Relaxed structures: Sr2PdCuN

In Sr2PdCuN, every Cu atom was replaced by Li, Zn or Au. Each began in the structure of Sr2PdCuN, and the atoms and the lattice relaxed within its symmetry.

Sr2PdCuN (P4/mmm), relaxed in LDA (Quantum ESPRESSO):
{"group": "P4/mmm", "cell": {"a": 5.169, "c": 3.613}, "sites": [["Cu", "1c", 0.5, 0.5, 0], ["N", "1d", 0.5, 0.5, 0.5], ["Pd", "1a", 0, 0, 0], ["Sr", "2e", 0, 0.5, 0.5]]}

Sr2PdCuN (P4/mmm), relaxed in r2SCAN (our DFT code):
{"group": "P4/mmm", "cell": {"a": 5.296, "c": 3.698}, "sites": [["Cu", "1c", 0.5, 0.5, 0], ["N", "1d", 0.5, 0.5, 0.5], ["Pd", "1a", 0, 0, 0], ["Sr", "2e", 0, 0.5, 0.5]]}

Sr2PdCuN (P4/mmm), relaxed in MS-B86bl (VASP):
{"group": "P4/mmm", "cell": {"a": 5.356, "c": 3.737}, "sites": [["Cu", "1c", 0.5, 0.5, 0], ["N", "1d", 0.5, 0.5, 0.5], ["Pd", "1a", 0, 0, 0], ["Sr", "2e", 0, 0.5, 0.5]]}

Sr2PdCuN (P4/mmm), relaxed in HSE12 (our DFT code):
{"group": "P4/mmm", "cell": {"a": 5.288, "c": 3.75}, "sites": [["Cu", "1c", 0.5, 0.5, 0], ["N", "1d", 0.5, 0.5, 0.5], ["Pd", "1a", 0, 0, 0], ["Sr", "2e", 0, 0.5, 0.5]]}

Sr2PdCuN (P4/mmm), relaxed in HSE06 (our DFT code):
{"group": "P4/mmm", "cell": {"a": 5.296, "c": 3.747}, "sites": [["Cu", "1c", 0.5, 0.5, 0], ["N", "1d", 0.5, 0.5, 0.5], ["Pd", "1a", 0, 0, 0], ["Sr", "2e", 0, 0.5, 0.5]]}

Sr2PdLiN (P4/mmm), relaxed in LDA (Quantum ESPRESSO):
{"group": "P4/mmm", "cell": {"a": 5.092, "c": 3.841}, "sites": [["Li", "1c", 0.5, 0.5, 0], ["N", "1d", 0.5, 0.5, 0.5], ["Pd", "1a", 0, 0, 0], ["Sr", "2e", 0, 0.5, 0.5]]}

Sr2PdLiN (P4/mmm), relaxed in r2SCAN (our DFT code):
{"group": "P4/mmm", "cell": {"a": 5.208, "c": 3.956}, "sites": [["Li", "1c", 0.5, 0.5, 0], ["N", "1d", 0.5, 0.5, 0.5], ["Pd", "1a", 0, 0, 0], ["Sr", "2e", 0, 0.5, 0.5]]}

Sr2PdLiN (P4/mmm), relaxed in MS-B86bl (VASP):
{"group": "P4/mmm", "cell": {"a": 5.272, "c": 4.005}, "sites": [["Li", "1c", 0.5, 0.5, 0], ["N", "1d", 0.5, 0.5, 0.5], ["Pd", "1a", 0, 0, 0], ["Sr", "2e", 0, 0.5, 0.5]]}

Sr2PdLiN (P4/mmm), relaxed in HSE12 (our DFT code):
{"group": "P4/mmm", "cell": {"a": 5.202, "c": 3.979}, "sites": [["Li", "1c", 0.5, 0.5, 0], ["N", "1d", 0.5, 0.5, 0.5], ["Pd", "1a", 0, 0, 0], ["Sr", "2e", 0, 0.5, 0.5]]}

Sr2PdLiN (P4/mmm), relaxed in HSE06 (our DFT code):
{"group": "P4/mmm", "cell": {"a": 5.209, "c": 3.978}, "sites": [["Li", "1c", 0.5, 0.5, 0], ["N", "1d", 0.5, 0.5, 0.5], ["Pd", "1a", 0, 0, 0], ["Sr", "2e", 0, 0.5, 0.5]]}

Sr2PdZnN (P4/mmm), relaxed in LDA (Quantum ESPRESSO):
{"group": "P4/mmm", "cell": {"a": 5.167, "c": 3.733}, "sites": [["N", "1d", 0.5, 0.5, 0.5], ["Pd", "1a", 0, 0, 0], ["Sr", "2e", 0, 0.5, 0.5], ["Zn", "1c", 0.5, 0.5, 0]]}

Sr2PdZnN (P4/mmm), relaxed in r2SCAN (our DFT code):
{"group": "P4/mmm", "cell": {"a": 5.296, "c": 3.834}, "sites": [["N", "1d", 0.5, 0.5, 0.5], ["Pd", "1a", 0, 0, 0], ["Sr", "2e", 0, 0.5, 0.5], ["Zn", "1c", 0.5, 0.5, 0]]}

Sr2PdZnN (P4/mmm), relaxed in MS-B86bl (VASP):
{"group": "P4/mmm", "cell": {"a": 5.354, "c": 3.877}, "sites": [["N", "1d", 0.5, 0.5, 0.5], ["Pd", "1a", 0, 0, 0], ["Sr", "2e", 0, 0.5, 0.5], ["Zn", "1c", 0.5, 0.5, 0]]}

Sr2PdZnN (P4/mmm), relaxed in HSE12 (our DFT code):
{"group": "P4/mmm", "cell": {"a": 5.3, "c": 3.867}, "sites": [["N", "1d", 0.5, 0.5, 0.5], ["Pd", "1a", 0, 0, 0], ["Sr", "2e", 0, 0.5, 0.5], ["Zn", "1c", 0.5, 0.5, 0]]}

Sr2PdZnN (P4/mmm), relaxed in HSE06 (our DFT code):
{"group": "P4/mmm", "cell": {"a": 5.305, "c": 3.87}, "sites": [["N", "1d", 0.5, 0.5, 0.5], ["Pd", "1a", 0, 0, 0], ["Sr", "2e", 0, 0.5, 0.5], ["Zn", "1c", 0.5, 0.5, 0]]}

Sr2PdAuN (P4/mmm), unstable to distortion according to a learned potential, relaxed in LDA (Quantum ESPRESSO):
{"group": "P4/mmm", "cell": {"a": 5.124, "c": 3.963}, "sites": [["Au", "1c", 0.5, 0.5, 0], ["N", "1d", 0.5, 0.5, 0.5], ["Pd", "1a", 0, 0, 0], ["Sr", "2e", 0, 0.5, 0.5]]}

Sr2PdAuN (P4/mmm), unstable to distortion according to a learned potential, relaxed in r2SCAN (our DFT code):
{"group": "P4/mmm", "cell": {"a": 5.256, "c": 4.05}, "sites": [["Au", "1c", 0.5, 0.5, 0], ["N", "1d", 0.5, 0.5, 0.5], ["Pd", "1a", 0, 0, 0], ["Sr", "2e", 0, 0.5, 0.5]]}

Sr2PdAuN (P4/mmm), unstable to distortion according to a learned potential, relaxed in MS-B86bl (VASP):
{"group": "P4/mmm", "cell": {"a": 5.331, "c": 4.044}, "sites": [["Au", "1c", 0.5, 0.5, 0], ["N", "1d", 0.5, 0.5, 0.5], ["Pd", "1a", 0, 0, 0], ["Sr", "2e", 0, 0.5, 0.5]]}

Sr2PdAuN (P4/mmm), unstable to distortion according to a learned potential, relaxed in HSE12 (our DFT code):
{"group": "P4/mmm", "cell": {"a": 5.263, "c": 4.066}, "sites": [["Au", "1c", 0.5, 0.5, 0], ["N", "1d", 0.5, 0.5, 0.5], ["Pd", "1a", 0, 0, 0], ["Sr", "2e", 0, 0.5, 0.5]]}

Sr2PdAuN (P4/mmm), unstable to distortion according to a learned potential, relaxed in HSE06 (our DFT code):
{"group": "P4/mmm", "cell": {"a": 5.27, "c": 4.064}, "sites": [["Au", "1c", 0.5, 0.5, 0], ["N", "1d", 0.5, 0.5, 0.5], ["Pd", "1a", 0, 0, 0], ["Sr", "2e", 0, 0.5, 0.5]]}

Sr2PdAuN (P4/mmm), held on the lattice of Sr2PdCuN, relaxed in PBEsol (our DFT code):
{"group": "P4/mmm", "cell": {"a": 5.243, "c": 3.658}, "sites": [["Au", "1c", 0.5, 0.5, 0], ["N", "1d", 0.5, 0.5, 0.5], ["Pd", "1a", 0, 0, 0], ["Sr", "2e", 0, 0.5, 0.5]]}

Sr2PdAuN (P4/mmm), held on the lattice of Sr2PdCuN, relaxed in LDA (Quantum ESPRESSO):
{"group": "P4/mmm", "cell": {"a": 5.169, "c": 3.613}, "sites": [["Au", "1c", 0.5, 0.5, 0], ["N", "1d", 0.5, 0.5, 0.5], ["Pd", "1a", 0, 0, 0], ["Sr", "2e", 0, 0.5, 0.5]]}

Sr2PdAuN (P4/mmm), held on the lattice of Sr2PdCuN, relaxed in r2SCAN (our DFT code):
{"group": "P4/mmm", "cell": {"a": 5.296, "c": 3.698}, "sites": [["Au", "1c", 0.5, 0.5, 0], ["N", "1d", 0.5, 0.5, 0.5], ["Pd", "1a", 0, 0, 0], ["Sr", "2e", 0, 0.5, 0.5]]}

Sr2PdAuN (P4/mmm), held on the lattice of Sr2PdCuN, relaxed in MS-B86bl (VASP):
{"group": "P4/mmm", "cell": {"a": 5.356, "c": 3.737}, "sites": [["Au", "1c", 0.5, 0.5, 0], ["N", "1d", 0.5, 0.5, 0.5], ["Pd", "1a", 0, 0, 0], ["Sr", "2e", 0, 0.5, 0.5]]}

Sr2PdAuN (P4/mmm), held on the lattice of Sr2PdCuN, relaxed in HSE12 (our DFT code):
{"group": "P4/mmm", "cell": {"a": 5.288, "c": 3.751}, "sites": [["Au", "1c", 0.5, 0.5, 0], ["N", "1d", 0.5, 0.5, 0.5], ["Pd", "1a", 0, 0, 0], ["Sr", "2e", 0, 0.5, 0.5]]}

Sr2PdAuN (P4/mmm), held on the lattice of Sr2PdCuN, relaxed in HSE06 (our DFT code):
{"group": "P4/mmm", "cell": {"a": 5.296, "c": 3.748}, "sites": [["Au", "1c", 0.5, 0.5, 0], ["N", "1d", 0.5, 0.5, 0.5], ["Pd", "1a", 0, 0, 0], ["Sr", "2e", 0, 0.5, 0.5]]}
